Relaxed structures: Pt2SSeTe2

The amount of As in Pt2SSeTe2 was varied, by putting it in place of one S atom in cells of 48 and 24 atoms. In each cell the atoms and the lattice relaxed.

As substituting for S in Pt2SSeTe2 (Pm), 12.5% As, relaxed in PBE+D3(BJ) (VASP):
48
Lattice="-0.0072 7.7614 6.724 -0.0072 -7.7614 6.724 9.6842 0 6.7129" pbc="T T T"
As 1.268 0 2.251
Pt 0.052 -3.869 4.441
Pt 4.895 0 4.446
Pt 0.052 3.869 4.441
Pt 0.052 0 4.486
Se 1.316 -1.94 5.609
Se 1.316 1.94 5.609
Te 3.546 -3.878 6.719
Te 3.549 0 6.727
Te 8.432 0 6.737
Te 3.546 3.878 6.719
Pt 0.085 -5.785 7.857
Pt 0.065 -1.935 7.89
Pt 4.925 -1.941 7.874
Pt 0.065 1.935 7.89
Pt 4.925 1.941 7.874
Pt 0.085 5.785 7.857
S 1.209 -3.868 8.971
S 6.045 -3.883 8.975
S 1.197 0 8.985
S 6.05 0 8.969
S 1.209 3.868 8.971
S 6.045 3.883 8.975
Te 3.447 -5.843 10.064
Te 3.45 -1.946 10.076
Te 8.338 -1.916 10.051
Te 3.45 1.946 10.076
Te 8.338 1.916 10.051
Te 3.447 5.843 10.064
Pt 4.882 -3.881 11.166
Pt 0.043 0 11.175
Pt 4.879 0 11.162
Pt 4.882 3.881 11.166
Se 6.155 -5.817 12.308
Se 1.308 -1.953 12.307
Se 6.146 -1.929 12.312
Se 6.146 1.929 12.312
Se 1.308 1.953 12.307
Se 6.155 5.817 12.308
Te 8.351 -3.837 13.414
Te 8.351 3.837 13.414
Te 3.536 0 13.457
Te 8.34 0 13.483
Pt 4.913 -1.941 14.595
Pt 4.913 1.941 14.595
S 6.044 0 15.707
Te 8.287 -1.946 16.806
Te 8.287 1.946 16.806

As substituting for S in Pt2SSeTe2 (Pm), 25% As, relaxed in PBE+D3(BJ) (VASP):
24
Lattice="-4.8345 0 -6.7237 4.8633 0 -6.7453 -4.8489 -7.77 0.0108" pbc="T T T"
S -3.616 -3.875 -11.201
As 1.29 0 -11.223
Te -1.362 -5.834 -10.111
Te -1.321 -1.911 -10.131
Pt -4.78 -3.901 -9.01
Pt 0.069 -3.869 -9.02
Pt 0.075 0 -8.973
Se -3.524 -1.954 -7.861
Se -3.516 -5.829 -7.833
Se 1.333 -1.94 -7.844
Te -6.163 -3.928 -6.753
Te -1.314 -3.842 -6.764
Te -1.321 0 -6.662
Te 3.609 0 -6.736
Pt -4.756 -5.83 -5.555
Pt 0.095 -5.794 -5.604
Pt -4.754 -1.976 -5.593
Pt 0.093 -1.94 -5.566
S -3.63 -3.895 -4.466
S 1.234 0 -4.461
Te -1.335 -5.859 -3.396
Te -1.377 -1.936 -3.376
Pt 0.063 0 -2.279
Se -3.538 -5.816 -1.126
